Tetragonal Hf5MoIr4 from first principles

This crystal was derived from Hf5MoRu4 (P4/mmm) by replacing Ru by Ir.

How was it computed?
We optimised the atoms and lattice with plane-wave r2SCAN in our DFT code, keeping the symmetry. For comparison we relaxed it with the hybrid HSE06 (our DFT code) and PBEsol (our DFT code).

Computing times, on virtual CPUs of a shared AMD EPYC server
Method | k-points | One run
r2SCAN (our DFT code) | 10×10×2 | 81 s on 1 CPU
r2SCAN (VASP) | 10×10×2 | not given
PBEsol (our DFT code) | 10×10×2 | 56 s on 1 CPU
r2SCAN (our DFT code, second run) | 10×10×2 | 37 s on 1 CPU
MS0 (VASP) | 10×10×2 | not given
HSE06 (our DFT code) | 10×10×2 | 58 s on 8 CPUs
HISS (our DFT code) | 10×10×2 | 90 s on 8 CPUs
One run is the wall time to compute the 10-atom cell from scratch, at fixed geometry with those k-points, plus any analysis of its bands, orbitals and charges, which differs between methods.

r2SCAN: This metal's shear constants change too much with the k-mesh or smearing to give. HSE06 tends to make a metal's bands too wide and its moments too large, so a GGA is often nearer to measurement. The density of states is a broadened average over interpolated bands, and can be 20% or more from the value at the Fermi level itself.

Where are the atoms?
data_Hf5MoIr4
_symmetry_space_group_name_H-M 'P4/mmm'
_symmetry_Int_Tables_number 123
_cell_length_a 3.328
_cell_length_b 3.328
_cell_length_c 15.819
_cell_angle_alpha 90
_cell_angle_beta 90
_cell_angle_gamma 90
loop_
_atom_site_label
_atom_site_fract_x
_atom_site_fract_y
_atom_site_fract_z
Mo1 0.5 0.5 0.5
Ir1 0.5 0.5 0.0974
Ir2 0.5 0.5 0.2929
Hf1 0 0 0
Hf2 0 0 0.1991
Hf3 0 0 0.4002

What is known of its stability?
At 0 K, PBEsol finds no imaginary vibration at the zone centre, though the machine-learned potential SevenNet-l3i5 finds it unstable, with imaginary vibration in a supercell of 40 atoms (down to 81i cm⁻¹).

What does the calculation predict?
Property | r2SCAN | HSE06 | PBEsol
Formation energy (eV/atom) | −0.827 | −0.861 | −0.741
Volume per atom (Å³) | 17.52 | 17.54 | 17.18
Bulk modulus (GPa) | 207 | n/a | 212
Density of states at E_F (states/eV per atom) | 0.57 | 0.46 | 0.61
Highest phonon at Γ (cm⁻¹) | n/a | n/a | 207

It has no band gap in r2SCAN, and the states at the Fermi level are mainly Hf d and Ir d. It has none in HSE06 or HISS either.